Relaxed structures: Zr2Pt2GaSb

In Zr2Pt2GaSb, one Sb atom in 4 was replaced by As, Pb or Bi. All runs used one cell of 24 atoms, in which the atoms and the lattice relaxed.

Zr2Pt2GaSb (Fdd2), relaxed in r2SCAN (VASP):
{"group": "Fdd2", "cell": {"a": 8.897, "b": 8.902, "c": 12.564}, "sites": [["Ga", "8a", 0, 0, 0.0001], ["Pt", "16b", 0.0027, 0.2528, 0.375], ["Sb", "8a", 0, 0, 0.5], ["Zr", "8a", 0, 0, 0.2445], ["Zr", "8a", 0, 0, 0.7554]]}

Zr2Pt2GaSb (Fdd2), relaxed in PBEsol (VASP):
{"group": "Fdd2", "cell": {"a": 8.84, "b": 8.845, "c": 12.479}, "sites": [["Ga", "8a", 0, 0, 0], ["Pt", "16b", 0.0027, 0.2528, 0.375], ["Sb", "8a", 0, 0, 0.5], ["Zr", "8a", 0, 0, 0.245], ["Zr", "8a", 0, 0, 0.755]]}

As substituting for Sb in Zr2Pt2GaSb (Fdd2), 1 in 4, relaxed in r2SCAN (VASP):
24
Lattice="3.131 3.1312 -6.266 3.131 3.1312 6.266 6.2641 -6.2644 0" pbc="T T T"
Pt 7.865 -1.571 -4.698
Pt 4.677 1.578 -4.687
Zr 3.165 3.136 -3.197
Ga 3.132 -0.001 -3.123
Zr 6.255 0.031 -3.067
As 6.263 3.131 -3.131
Pt 4.693 -1.528 -1.571
Pt 1.57 1.527 -1.571
Pt 7.808 1.549 -1.575
Pt 4.717 4.712 -1.575
Zr 9.395 -0.002 -0.085
Sb 3.136 -3.129 0
Sb 9.391 -3.136 0
Ga 0.007 0.002 -0.001
Zr 3.132 -0.001 -0.038
Ga 6.256 -0.003 -0.001
Zr 6.264 -3.133 0.06
Zr 6.263 3.131 0.065
Pt 7.794 -1.563 1.568
Pt 4.717 1.553 1.579
Ga 6.264 -3.133 3.121
Zr 6.229 -0.005 3.069
Sb 9.395 -0.002 3.13
Zr 3.139 3.1 3.199

As substituting for Sb in Zr2Pt2GaSb (Fdd2), 1 in 4, relaxed in PBEsol (VASP):
24
Lattice="3.1111 3.1112 -6.2235 3.1111 3.1112 6.2235 6.2247 -6.225 0" pbc="T T T"
Pt 7.814 -1.562 -4.667
Pt 4.651 1.571 -4.652
Zr 3.143 3.115 -3.17
Ga 3.112 -0.001 -3.104
Zr 6.216 0.028 -3.052
As 6.223 3.111 -3.11
Pt 4.664 -1.519 -1.56
Pt 1.56 1.518 -1.56
Pt 7.755 1.543 -1.568
Pt 4.69 4.678 -1.568
Zr 9.335 -0.002 -0.081
Sb 3.115 -3.11 0
Ga 0.006 0.001 -0.001
Zr 3.112 -0.001 -0.033
Ga 6.217 -0.003 -0.001
Sb 3.108 3.109 0
Zr 6.224 -3.113 0.055
Zr 6.223 3.111 0.061
Pt 7.745 -1.553 1.556
Pt 4.683 1.539 1.572
Ga 6.224 -3.113 3.103
Zr 6.192 -0.005 3.053
Sb 9.335 -0.002 3.109
Zr 3.118 3.082 3.171

Pb substituting for Sb in Zr2Pt2GaSb (Fdd2), 1 in 4, relaxed in r2SCAN (VASP):
24
Lattice="3.1566 3.1596 -6.3038 3.1566 3.1596 6.3038 6.2894 -6.2956 0" pbc="T T T"
Pt 4.663 1.559 -4.767
Pt 7.918 -1.555 -4.712
Zr 3.163 3.146 -3.216
Sb 6.295 -3.142 -3.143
Zr 6.301 0.019 -3.079
Ga 9.452 0.018 -3.148
Pt 4.726 -1.529 -1.572
Pt 10.995 -1.486 -1.554
Pt 1.576 1.541 -1.572
Pt 7.909 1.522 -1.554
Zr 3.151 0.006 -0.064
Sb 9.444 -3.132 -0.004
Ga 6.31 0.009 -0.003
Zr 9.452 0.018 -0.018
Ga 12.594 0.026 -0.003
Zr 6.307 3.166 0.017
Zr 6.295 -3.142 0.081
Pt 4.795 1.612 1.537
Pt 7.83 -1.57 1.591
Pb 3.151 0.006 3.13
Zr 6.295 0.026 3.087
Ga 6.307 3.166 3.135
Zr 3.157 3.153 3.224
Sb 6.303 0.008 6.3

Pb substituting for Sb in Zr2Pt2GaSb (Fdd2), 1 in 4, relaxed in PBEsol (VASP):
24
Lattice="3.1346 3.1376 -6.2593 3.1346 3.1376 6.2593 6.2525 -6.2584 0" pbc="T T T"
Pt 7.867 -1.55 -4.681
Pt 4.632 1.547 -4.732
Zr 3.141 3.125 -3.188
Sb 6.257 -3.125 -3.121
Zr 6.261 0.015 -3.066
Ga 9.391 0.013 -3.124
Pt 4.696 -1.522 -1.561
Pt 1.565 1.53 -1.561
Pt 10.924 -1.483 -1.543
Pt 7.858 1.509 -1.543
Zr 3.13 0.004 -0.058
Sb 9.385 -3.118 -0.003
Ga 6.269 0.005 -0.001
Zr 9.391 0.013 -0.014
Ga 12.514 0.02 -0.001
Zr 6.265 3.142 0.011
Zr 6.257 -3.125 0.072
Pt 4.764 1.599 1.527
Pt 7.781 -1.563 1.579
Pb 3.13 0.004 3.111
Zr 6.255 0.021 3.071
Ga 6.265 3.142 3.117
Zr 3.135 3.131 3.194
Sb 6.263 0.006 6.257

Bi substituting for Sb in Zr2Pt2GaSb (Fdd2), 1 in 4, relaxed in r2SCAN (VASP):
24
Lattice="3.154 3.1539 -6.2958 3.154 3.1539 6.2958 6.3116 -6.3115 0" pbc="T T T"
Pt 7.925 -1.576 -4.714
Pt 4.667 1.553 -4.75
Zr 9.455 -3.159 -3.218
Sb 6.311 -3.157 -3.142
Zr 6.312 -0.011 -3.076
Ga 9.465 -0.003 -3.143
Pt 4.734 -1.544 -1.575
Pt 11.013 -1.514 -1.552
Pt 1.576 1.543 -1.575
Pt 7.916 1.508 -1.552
Zr 3.155 -0.001 -0.085
Ga 6.31 -6.309 -0.002
Sb 3.159 -3.156 0.001
Sb 9.463 -3.157 0.001
Ga 6.312 -0.004 -0.002
Zr 9.465 -0.003 -0.049
Zr 6.311 -3.157 0.076
Zr 6.309 3.153 0.059
Pt 4.796 1.599 1.546
Pt 7.851 -1.583 1.582
Bi 3.155 -0.001 3.143
Zr 6.32 -0.001 3.078
Ga 6.309 3.153 3.14
Zr 9.463 -3.148 3.219

Bi substituting for Sb in Zr2Pt2GaSb (Fdd2), 1 in 4, relaxed in PBEsol (VASP):
24
Lattice="3.1337 3.1336 -6.2528 3.1337 3.1336 6.2528 6.2712 -6.2711 0" pbc="T T T"
Pt 7.874 -1.566 -4.682
Pt 4.638 1.543 -4.717
Zr 9.395 -3.139 -3.191
Sb 6.27 -3.137 -3.121
Zr 6.271 -0.01 -3.061
Ga 9.404 -0.003 -3.123
Pt 4.703 -1.535 -1.564
Pt 1.566 1.533 -1.564
Pt 10.943 -1.505 -1.542
Pt 7.865 1.499 -1.542
Zr 3.135 -0.001 -0.079
Ga 6.27 -6.267 -0.001
Sb 3.139 -3.136 0
Sb 9.401 -3.137 0
Ga 6.271 -0.006 -0.001
Zr 9.404 -0.003 -0.043
Zr 6.27 -3.137 0.069
Zr 6.268 3.133 0.052
Pt 4.765 1.589 1.536
Pt 7.8 -1.573 1.571
Bi 3.135 -0.001 3.121
Zr 6.279 -0.001 3.062
Ga 6.268 3.133 3.121
Zr 9.403 -3.129 3.191
